Relaxed structures: AuGaTe2

In AuGaTe2, every Ga atom was replaced by Al, Sc or In. Each began in the structure of AuGaTe2, and the atoms and the lattice relaxed within its symmetry.

AuGaTe2 (I4/mcm), unstable to distortion according to a learned potential, relaxed in PBE (VASP):
{"group": "I4/mcm", "cell": {"a": 7.652, "c": 6.91}, "sites": [["Au", "4a", 0, 0, 0.25], ["Ga", "4b", 0, 0.5, 0.25], ["Te", "8h", 0.1941, 0.3059, 0]]}

AuAlTe2 (I4/mcm), held on the lattice of AuGaTe2, relaxed in PBE (VASP):
{"group": "I4/mcm", "cell": {"a": 7.651, "c": 6.912}, "sites": [["Al", "4b", 0, 0.5, 0.25], ["Au", "4a", 0, 0, 0.25], ["Te", "8h", 0.19, 0.31, 0]]}
